Mg3ZrAu2 (Pmc21)

The starting structure is a calculated one from the Alexandria database (agm005613598).

We optimised the atoms and lattice with plane-wave PBEsol in our DFT code, keeping the symmetry. We then ran the hybrid HSE06 (our DFT code) and the hybrid HISS (our DFT code) on the result. For comparison we relaxed it with the machine-learned potential PET-OMAD-S.

Computing times, on virtual CPUs of a shared AMD EPYC server
Method | k-points | One run
PBEsol (our DFT code) | 7×4×6 | 1.7 min on 1 CPU
r2SCAN (VASP) | 7×4×6 | not given
mBEEF (VASP) | 7×4×6 | not given
HSE06 (our DFT code) | 7×4×6 | 1.9 min on 8 CPUs
HISS (our DFT code) | 7×4×6 | 1.9 min on 8 CPUs
PET-OMAD-S | n/a | under 1 s on 1 CPU
One run is the wall time to compute the 12-atom cell from scratch, at fixed geometry with those k-points, plus any analysis of its bands, orbitals and charges, which differs between methods.

HSE06 tends to make a metal's bands too wide and its moments too large, so a GGA is often nearer to measurement. HISS tends to make a metal's bands too wide and its moments too large, so a GGA is often nearer to measurement. HISS is a doubly range-separated hybrid on PBE, with exact exchange only at middle range. The density of states is a broadened average over interpolated bands, and can be 20% or more from the value at the Fermi level itself.

{"space_group": "Pmc21 (No. 26)", "abc_angstrom": [4.6, 8.449, 5.825], "angles": [90, 90, 90], "sites": [["Mg", "2a", 0, 0.0414, 0.9953], ["Mg", "2a", 0, 0.3114, 0.3348], ["Mg", "2b", 0.5, 0.173, 0.7193], ["Zr", "2b", 0.5, 0.4777, 0.0492], ["Au", "2a", 0, 0.6427, 0.3042], ["Au", "2b", 0.5, 0.1514, 0.2472]]}

Property | Method and value
Formation energy (eV/atom) | PBEsol gives −0.459, PET-OMAD-S gives −0.458
Volume per atom (Å³) | PBEsol gives 18.87, PET-OMAD-S gives 19.21
Bulk modulus (GPa) | PBEsol gives 75, PET-OMAD-S gives 65
Density of states within 0.4 eV of E_F (states/eV per atom) | PBEsol gives 0.51, HSE06 gives 0.42, HISS gives 0.40
Shear modulus (GPa) | PBEsol gives 27, PET-OMAD-S gives 19
Debye temperature from elasticity (K) | PBEsol gives 230, PET-OMAD-S gives 195

It has no band gap in PBEsol. It has none in HSE06 or HISS either. The force field EAM has no result, as it relaxes the parent to another structure.

At 0 K, PBEsol finds no imaginary vibration at the zone centre.